TaNbV2As8 (P1)

TaNbV2As8 was built from NbVAs4 (Cm; itself made from NbAs2 by substitution) by replacing 50% of the Nb by Ta in an ordered pattern.

Structure relaxed by PBE in the program Quantum ESPRESSO. Also run on that structure: the hybrid HSE06 (VASP). Relaxed separately: the machine-learned potential MACE-MPA-0.

Computing times, on virtual CPUs of a shared server
Method | k-points | One run
PBE (Quantum ESPRESSO) | 6×5×4 | 4.4 min on 8 CPUs
r2SCAN (GPAW) | 6×5×4 | not given
HSE06 (VASP) | 3×3×2 | not given
MACE-MPA-0 | n/a | under 1 s on 1 CPU
One run is the wall time to compute the 12-atom cell from scratch, at fixed geometry with those k-points, plus any analysis of its bands, orbitals and charges, which differs between methods.

The HSE06 k-mesh misses a band edge, which was reached by a step of 0.21 eV along the PBE bands.

The crystal is triclinic, P1 (No. 1), with a = 4.941 Å, b = 6.712 Å, c = 6.945 Å, α = 104.0°, β = 91.8°, γ = 109.9°. Its sites are V (0.116, 0.980, 0.805), (0.116, 0.480, 0.804); As (0.756, 0.809, 0.479), (0.757, 0.309, 0.479), (0.241, 0.195, 0.541), (0.240, 0.695, 0.541), (0.704, 0.148, 0.885), (0.704, 0.647, 0.885), (0.299, 0.849, 0.097), (0.298, 0.349, 0.097); Ta (0.885, 0.019, 0.194); Nb (0.885, 0.520, 0.194).

At 0 K, MACE-MPA-0 finds no imaginary vibration in a supercell of 24 atoms.

Method | Band gap (eV) | Formation energy (eV/atom) | Volume per atom (Å³) | Bulk modulus (GPa)
PBE | 0.00 | −0.432 | 17.39 | n/a
HSE06 | 0.15 | n/a | n/a | n/a
MACE-MPA-0 | n/a | −0.440 | 17.16 | 136

It has no band gap in PBE.